Crystal record: Co2NiSn4 (R-3m)

This crystal was modelled from Co2AgSn4 (R-3m) by replacing Ag by Ni.

The geometry is from r2SCAN (our DFT code, 500 eV cutoff) under symmetry constraints. Values from the hybrid HSE06 (our DFT code), PBEsol (our DFT code) and the machine-learned potential MACE-MPA-0 follow a separate relaxation.

Computing times, on virtual CPUs of a shared AMD EPYC server
Method | k-points | One run
r2SCAN (our DFT code) | 10×10×10 | 1.7 min on 1 CPU
PBEsol (our DFT code) | 10×10×10 | 57 s on 1 CPU
r2SCAN+rVV10 (our DFT code) | 10×10×10 | 62 s on 1 CPU
HSE06 (our DFT code) | 8×8×8 | 82 s on 8 CPUs
MACE-MPA-0 | n/a | under 1 s on 1 CPU
One run is the wall time to compute the 7-atom cell from scratch, at fixed geometry with those k-points, plus any analysis of its bands, orbitals and charges, which differs between methods.

The properties listed below are for a state with no moment on Co or Ni. HSE06 tends to make a metal's bands too wide and its moments too large, so a GGA is often nearer to measurement. The density of states is a broadened average over interpolated bands, and can be 20% or more from the value at the Fermi level itself.

data_Co2NiSn4
_symmetry_space_group_name_H-M 'R-3m'
_symmetry_Int_Tables_number 166
_cell_length_a 4.043
_cell_length_b 4.043
_cell_length_c 26.614
_cell_angle_alpha 90
_cell_angle_beta 90
_cell_angle_gamma 120
loop_
_atom_site_label
_atom_site_fract_x
_atom_site_fract_y
_atom_site_fract_z
Co1 0 0 0.0944
Ni1 0 0 0
Sn1 0 0 0.2004
Sn2 0 0 0.38

At 0 K, r2SCAN finds no imaginary vibration at the zone centre. In r2SCAN it is unstable against its elements.

Property | r2SCAN | HSE06 | PBEsol | MACE-MPA-0
Formation energy (eV/atom) | 0.033 | 0.089 | −0.136 | −0.074
Volume per atom (Å³) | 17.94 | 17.75 | 17.68 | 18.49
Bulk modulus (GPa) | n/a | n/a | 121 | 100
Density of states at E_F (states/eV per atom) | 0.58 | 0.42 | 0.61 | n/a
Shear modulus (GPa) | n/a | n/a | 54 | 40
Debye temperature from elasticity (K) | n/a | n/a | 319 | 275
Highest phonon at Γ (cm⁻¹) | 225 | 232 | 230 | 205

It has no band gap in r2SCAN, and the states at the Fermi level are mainly Co d and Sn p. It has none in HSE06 either. Local-orbital BLYP in the program SIESTA disagrees on the volume per atom, giving 19.96 Å³.